Relaxed structures: NbIr3

A uniaxial stress strained NbIr3 along [110]. Positive strain is tensile. The atoms and the rest of the lattice relaxed, so that the only stress is the imposed one.

NbIr3 (Pm-3m), relaxed in rev-vdW-DF2 (VASP):
{"group": "Pm-3m", "cell": {"a": 3.915}, "sites": [["Ir", "3c", 0, 0.5, 0.5], ["Nb", "1a", 0, 0, 0]]}

NbIr3 (Pm-3m), relaxed in r2SCAN+D3(BJ)-ATM (our DFT code):
{"group": "Pm-3m", "cell": {"a": 3.892}, "sites": [["Ir", "3c", 0, 0.5, 0.5], ["Nb", "1a", 0, 0, 0]]}

NbIr3 (Pm-3m), +1% uniaxial strain along [110], relaxed in r2SCAN (our DFT code):
{"group": "Cmmm", "cell": {"a": 5.51, "b": 5.57, "c": 3.885}, "sites": [["Ir", "2b", 0, 0.5, 0], ["Ir", "4f", 0.25, 0.25, 0.5], ["Nb", "2a", 0, 0, 0]]}

NbIr3 (Pm-3m), +1% uniaxial strain along [110], relaxed in PBEsol (our DFT code):
{"group": "Cmmm", "cell": {"a": 5.486, "b": 5.544, "c": 3.867}, "sites": [["Ir", "2b", 0, 0.5, 0], ["Ir", "4f", 0.25, 0.25, 0.5], ["Nb", "2a", 0, 0, 0]]}

NbIr3 (Pm-3m), +1% uniaxial strain along [110], relaxed in rev-vdW-DF2 (VASP):
{"group": "Cmmm", "cell": {"a": 5.533, "b": 5.592, "c": 3.9}, "sites": [["Ir", "2b", 0, 0.5, 0], ["Ir", "4f", 0.25, 0.25, 0.5], ["Nb", "2a", 0, 0, 0]]}

NbIr3 (Pm-3m), +1% uniaxial strain along [110], relaxed in r2SCAN+D3(BJ)-ATM (our DFT code):
{"group": "Cmmm", "cell": {"a": 5.501, "b": 5.56, "c": 3.878}, "sites": [["Ir", "2b", 0, 0.5, 0], ["Ir", "4f", 0.25, 0.25, 0.5], ["Nb", "2a", 0, 0, 0]]}

NbIr3 (Pm-3m), +1% uniaxial strain along [110], relaxed in OFR2 (VASP):
{"group": "Cmmm", "cell": {"a": 5.495, "b": 5.554, "c": 3.874}, "sites": [["Ir", "2b", 0, 0.5, 0], ["Ir", "4f", 0.25, 0.25, 0.5], ["Nb", "2a", 0, 0, 0]]}

NbIr3 (Pm-3m), +1% uniaxial strain along [110], relaxed in HSE06 (our DFT code):
{"group": "Cmmm", "cell": {"a": 5.483, "b": 5.543, "c": 3.867}, "sites": [["Ir", "2b", 0, 0.5, 0], ["Ir", "4f", 0.25, 0.25, 0.5], ["Nb", "2a", 0, 0, 0]]}

NbIr3 (Pm-3m), +1% uniaxial strain along [110], relaxed in LDA (SIESTA):
{"group": "Cmmm", "cell": {"a": 5.462, "b": 5.52, "c": 3.849}, "sites": [["Ir", "2b", 0, 0.5, 0], ["Ir", "4f", 0.25, 0.25, 0.5], ["Nb", "2a", 0, 0, 0]]}

NbIr3 (Pm-3m), +2% uniaxial strain along [110], relaxed in r2SCAN (our DFT code):
{"group": "Cmmm", "cell": {"a": 5.506, "b": 5.625, "c": 3.871}, "sites": [["Ir", "2b", 0, 0.5, 0], ["Ir", "4f", 0.25, 0.25, 0.5], ["Nb", "2a", 0, 0, 0]]}

NbIr3 (Pm-3m), +2% uniaxial strain along [110], relaxed in PBEsol (our DFT code):
{"group": "Cmmm", "cell": {"a": 5.482, "b": 5.599, "c": 3.852}, "sites": [["Ir", "2b", 0, 0.5, 0], ["Ir", "4f", 0.25, 0.25, 0.5], ["Nb", "2a", 0, 0, 0]]}

NbIr3 (Pm-3m), +2% uniaxial strain along [110], relaxed in rev-vdW-DF2 (VASP):
{"group": "Cmmm", "cell": {"a": 5.529, "b": 5.647, "c": 3.885}, "sites": [["Ir", "2b", 0, 0.5, 0], ["Ir", "4f", 0.25, 0.25, 0.5], ["Nb", "2a", 0, 0, 0]]}

NbIr3 (Pm-3m), +2% uniaxial strain along [110], relaxed in r2SCAN+D3(BJ)-ATM (our DFT code):
{"group": "Cmmm", "cell": {"a": 5.497, "b": 5.615, "c": 3.864}, "sites": [["Ir", "2b", 0, 0.5, 0], ["Ir", "4f", 0.25, 0.25, 0.5], ["Nb", "2a", 0, 0, 0]]}

NbIr3 (Pm-3m), +2% uniaxial strain along [110], relaxed in OFR2 (VASP):
{"group": "Cmmm", "cell": {"a": 5.491, "b": 5.609, "c": 3.859}, "sites": [["Ir", "2b", 0, 0.5, 0], ["Ir", "4f", 0.25, 0.25, 0.5], ["Nb", "2a", 0, 0, 0]]}

NbIr3 (Pm-3m), +2% uniaxial strain along [110], relaxed in HSE06 (our DFT code):
{"group": "Cmmm", "cell": {"a": 5.479, "b": 5.597, "c": 3.854}, "sites": [["Ir", "2b", 0, 0.5, 0], ["Ir", "4f", 0.25, 0.25, 0.5], ["Nb", "2a", 0, 0, 0]]}

NbIr3 (Pm-3m), +2% uniaxial strain along [110], relaxed in LDA (SIESTA):
{"group": "Cmmm", "cell": {"a": 5.459, "b": 5.574, "c": 3.834}, "sites": [["Ir", "2b", 0, 0.5, 0], ["Ir", "4f", 0.25, 0.25, 0.5], ["Nb", "2a", 0, 0, 0]]}

NbIr3 (Pm-3m), +3% uniaxial strain along [110], relaxed in r2SCAN (our DFT code):
{"group": "Cmmm", "cell": {"a": 5.503, "b": 5.68, "c": 3.857}, "sites": [["Ir", "2b", 0, 0.5, 0], ["Ir", "4f", 0.25, 0.25, 0.5], ["Nb", "2a", 0, 0, 0]]}

NbIr3 (Pm-3m), +3% uniaxial strain along [110], relaxed in PBEsol (our DFT code):
{"group": "Cmmm", "cell": {"a": 5.479, "b": 5.654, "c": 3.838}, "sites": [["Ir", "2b", 0, 0.5, 0], ["Ir", "4f", 0.25, 0.25, 0.5], ["Nb", "2a", 0, 0, 0]]}

NbIr3 (Pm-3m), +3% uniaxial strain along [110], relaxed in rev-vdW-DF2 (VASP):
{"group": "Cmmm", "cell": {"a": 5.525, "b": 5.702, "c": 3.87}, "sites": [["Ir", "2b", 0, 0.5, 0], ["Ir", "4f", 0.25, 0.25, 0.5], ["Nb", "2a", 0, 0, 0]]}

NbIr3 (Pm-3m), +3% uniaxial strain along [110], relaxed in r2SCAN+D3(BJ)-ATM (our DFT code):
{"group": "Cmmm", "cell": {"a": 5.493, "b": 5.67, "c": 3.849}, "sites": [["Ir", "2b", 0, 0.5, 0], ["Ir", "4f", 0.25, 0.25, 0.5], ["Nb", "2a", 0, 0, 0]]}

NbIr3 (Pm-3m), +3% uniaxial strain along [110], relaxed in OFR2 (VASP):
{"group": "Cmmm", "cell": {"a": 5.486, "b": 5.664, "c": 3.844}, "sites": [["Ir", "2b", 0, 0.5, 0], ["Ir", "4f", 0.25, 0.25, 0.5], ["Nb", "2a", 0, 0, 0]]}

NbIr3 (Pm-3m), +3% uniaxial strain along [110], relaxed in HSE06 (our DFT code):
{"group": "Cmmm", "cell": {"a": 5.475, "b": 5.652, "c": 3.84}, "sites": [["Ir", "2b", 0, 0.5, 0], ["Ir", "4f", 0.25, 0.25, 0.5], ["Nb", "2a", 0, 0, 0]]}

NbIr3 (Pm-3m), +3% uniaxial strain along [110], relaxed in LDA (SIESTA):
{"group": "Cmmm", "cell": {"a": 5.456, "b": 5.629, "c": 3.818}, "sites": [["Ir", "2b", 0, 0.5, 0], ["Ir", "4f", 0.25, 0.25, 0.5], ["Nb", "2a", 0, 0, 0]]}

NbIr3 (Pm-3m), +3% uniaxial strain along [110], other dimensions held, relaxed in r2SCAN (our DFT code):
{"group": "Cmmm", "cell": {"a": 5.514, "b": 5.68, "c": 3.899}, "sites": [["Ir", "2b", 0, 0.5, 0], ["Ir", "4f", 0.25, 0.25, 0.5], ["Nb", "2a", 0, 0, 0]]}

NbIr3 (Pm-3m), +3% uniaxial strain along [110], other dimensions held, relaxed in PBEsol (our DFT code):
{"group": "Cmmm", "cell": {"a": 5.489, "b": 5.654, "c": 3.881}, "sites": [["Ir", "2b", 0, 0.5, 0], ["Ir", "4f", 0.25, 0.25, 0.5], ["Nb", "2a", 0, 0, 0]]}

NbIr3 (Pm-3m), +3% uniaxial strain along [110], other dimensions held, relaxed in rev-vdW-DF2 (VASP):
{"group": "Cmmm", "cell": {"a": 5.536, "b": 5.702, "c": 3.915}, "sites": [["Ir", "2b", 0, 0.5, 0], ["Ir", "4f", 0.25, 0.25, 0.5], ["Nb", "2a", 0, 0, 0]]}

NbIr3 (Pm-3m), +3% uniaxial strain along [110], other dimensions held, relaxed in r2SCAN+D3(BJ)-ATM (our DFT code):
{"group": "Cmmm", "cell": {"a": 5.505, "b": 5.67, "c": 3.892}, "sites": [["Ir", "2b", 0, 0.5, 0], ["Ir", "4f", 0.25, 0.25, 0.5], ["Nb", "2a", 0, 0, 0]]}

NbIr3 (Pm-3m), +3% uniaxial strain along [110], other dimensions held, relaxed in OFR2 (VASP):
{"group": "Cmmm", "cell": {"a": 5.499, "b": 5.664, "c": 3.888}, "sites": [["Ir", "2b", 0, 0.5, 0], ["Ir", "4f", 0.25, 0.25, 0.5], ["Nb", "2a", 0, 0, 0]]}

NbIr3 (Pm-3m), +3% uniaxial strain along [110], other dimensions held, relaxed in HSE06 (our DFT code):
{"group": "Cmmm", "cell": {"a": 5.488, "b": 5.652, "c": 3.88}, "sites": [["Ir", "2b", 0, 0.5, 0], ["Ir", "4f", 0.25, 0.25, 0.5], ["Nb", "2a", 0, 0, 0]]}

NbIr3 (Pm-3m), +3% uniaxial strain along [110], other dimensions held, relaxed in LDA (SIESTA):
{"group": "Cmmm", "cell": {"a": 5.465, "b": 5.629, "c": 3.864}, "sites": [["Ir", "2b", 0, 0.5, 0], ["Ir", "4f", 0.25, 0.25, 0.5], ["Nb", "2a", 0, 0, 0]]}
